Relaxed structures: TaNbIr6

In TaNbIr6, every Nb atom was replaced by Ti, V, Mo or W. Each began in the structure of TaNbIr6, and the atoms and the lattice relaxed within its symmetry.

TaTiIr6 (P-6m2), relaxed in PBEsol (GPAW):
{"group": "P-6m2", "cell": {"a": 5.484, "c": 4.419}, "sites": [["Ir", "3j", 0.3277, 0.1638, 0], ["Ir", "3k", 0.1655, 0.331, 0.5], ["Ta", "1f", "2/3", "1/3", 0.5], ["Ti", "1c", "1/3", "2/3", 0]]}

TaVIr6 (P-6m2), relaxed in PBEsol (GPAW):
{"group": "P-6m2", "cell": {"a": 5.466, "c": 4.38}, "sites": [["Ir", "3j", 0.3268, 0.1634, 0], ["Ir", "3k", 0.1678, 0.3355, 0.5], ["Ta", "1f", "2/3", "1/3", 0.5], ["V", "1c", "1/3", "2/3", 0]]}

TaMoIr6 (P-6m2), relaxed in PBEsol (GPAW):
{"group": "P-6m2", "cell": {"a": 5.501, "c": 4.4}, "sites": [["Ir", "3j", 0.1672, 0.3344, 0], ["Ir", "3k", 0.3264, 0.1632, 0.5], ["Mo", "1d", "1/3", "2/3", 0.5], ["Ta", "1e", "2/3", "1/3", 0]]}
